Orthorhombic FeMo4CoAl6 from first principles

FeMo4CoAl6 was built from Fe5CoAl6 (Cmmm) by replacing 80% of the Fe by Ru in an ordered pattern, then replacing Ru by Mo.

Method
PBEsol: plane-wave DFT (our DFT code), gave the structure
HSE06: hybrid DFT (our DFT code), relaxed for itself
PET-OMat-S: machine-learned potential, relaxed for itself
r2SCAN: meta-GGA DFT (VASP), at the PBEsol geometry

Computing times, on virtual CPUs of a shared AMD EPYC server
Method | k-points | One run
PBEsol (our DFT code) | 8×8×6 | 1.7 min on 1 CPU
r2SCAN (VASP) | 8×8×6 | not given
HSE06 (our DFT code) | 8×8×6 | 2.2 min on 8 CPUs
PET-OMat-S | n/a | under 1 s on 1 CPU
PBEsol+DMFT (w2dynamics) | 8×6×8 | not given
One run is the wall time to compute the 12-atom cell from scratch, at fixed geometry with those k-points, plus any analysis of its bands, orbitals and charges, which differs between methods. DMFT's k-points and times are for primitive cells, which can have fewer atoms, and one run covers its bands and all the iterations of its loop.

A machine-learned potential finds that this structure, once disturbed, distorts and gains at least 55 meV per atom. The properties listed below are for a state with no moment on Co or Fe. HSE06 tends to make a metal's bands too wide and its moments too large, so a GGA is often nearer to measurement. The density of states is a broadened average over interpolated bands, and can be 20% or more from the value at the Fermi level itself.

Structure
The crystal is orthorhombic, Amm2 (No. 38), with a = 6.285 Å, b = 4.184 Å, c = 12.865 Å. Its sites are Al 4c (0.282, 0, 0.5083), 4c (0.220, 0, 0.1603), 4c (0.244, 0, 0.8303); Mo 2a (0, 0, 0.9863), 2a (0, 0, 0.3579), 2b (1/2, 0, 0.3135), 2b (1/2, 0, 0.6821); Fe 2a (0, 0, 0.6588); Co 2b (1/2, 0, 0.0035).

Properties
Property | PBEsol | HSE06 | PET-OMat-S | r2SCAN
Formation energy (eV/atom) | −0.066 | 0.076 | −0.082 | n/a
Volume per atom (Å³) | 14.10 | 14.24 | 14.58 | n/a
Density of states within 0.4 eV of E_F (states/eV per atom) | 0.85 | 0.42 | n/a | 0.76

It has no band gap in PBEsol. It has none in HSE06 either. Dynamical mean-field theory (PBEsol+DMFT in w2dynamics; U = 7.3 eV and J = 0.88 eV on Co d; U = 6.6 eV and J = 0.82 eV on Fe d; U = 3.2 eV and J = 0.53 eV on Mo d) describes the paramagnet at 600 K. Such results depend on U and J. The paramagnet is a Fermi liquid. It has a mass enhancement of 1.3 and no large unscreened d moment.

Stability
At 0 K, PET-OMat-S finds it unstable, with imaginary vibration at the zone centre (down to 139i cm⁻¹).